Relaxed structures: Fe3Pt2Pd2Ni3

The amount of Ag in Fe3Pt2Pd2Ni3 was varied, by putting it in place of one Pt atom (next to 8 Ni and 4 Pt) in cells of 40 and 20 atoms. In each cell the atoms and the lattice relaxed.

Ag substituting for Pt (next to 8 Ni and 4 Pt) in Fe3Pt2Pd2Ni3 (P4mm), 12.5% Ag, spin-polarized, relaxed in PBEsol:
{"group": "I4mm", "cell": {"a": 5.291, "c": 36.096}, "sites": [["Ag", "2a", 0, 0, 0.1068], ["Fe", "2a", 0, 0, 0.2005], ["Fe", "2a", 0, 0, 0.2924], ["Fe", "2a", 0, 0, 0.3957], ["Fe", "2a", 0, 0, 0.7028], ["Fe", "2a", 0, 0, 0.7918], ["Fe", "2a", 0, 0, 0.8957], ["Fe", "4b", 0, 0.5, 0.2016], ["Fe", "4b", 0, 0.5, 0.2921], ["Fe", "4b", 0, 0.5, 0.3958], ["Ni", "8c", 0.2425, 0.2425, 0.6574], ["Ni", "8c", 0.2472, 0.2472, 0.5549], ["Ni", "8c", 0.2479, 0.2479, 0.2467], ["Pd", "8c", 0.2498, 0.2498, 0.8439], ["Pd", "8c", 0.2498, 0.2498, 0.9467], ["Pt", "2a", 0, 0, 0.0058], ["Pt", "2a", 0, 0, 0.5042], ["Pt", "2a", 0, 0, 0.6052], ["Pt", "4b", 0, 0.5, 0.0053], ["Pt", "4b", 0, 0.5, 0.1054]]}

Ag substituting for Pt (next to 8 Ni and 4 Pt) in Fe3Pt2Pd2Ni3 (P4mm), 25% Ag, spin-polarized, relaxed in PBEsol:
20
Lattice="-2.6538 2.6538 0 -2.6538 -2.6538 0 2.6538 0 17.9866" pbc="T T T"
Pt -2.654 0 0.183
Pt 0 0 0.178
Ni -1.327 -1.327 1.951
Ni -1.327 1.327 1.951
Pt -2.654 0 3.797
Ag 0 0 3.819
Ni -1.327 -1.327 5.683
Ni -1.327 1.327 5.683
Fe -2.654 0 7.264
Fe 0 0 7.253
Ni -1.327 -1.327 8.878
Ni -1.327 1.327 8.878
Fe -2.654 0 10.509
Fe 0 0 10.509
Pd -1.327 -1.327 12.372
Pd -1.327 1.327 12.372
Fe -2.654 0 14.234
Fe 0 0 14.239
Pd -1.327 -1.327 16.063
Pd -1.327 1.327 16.063
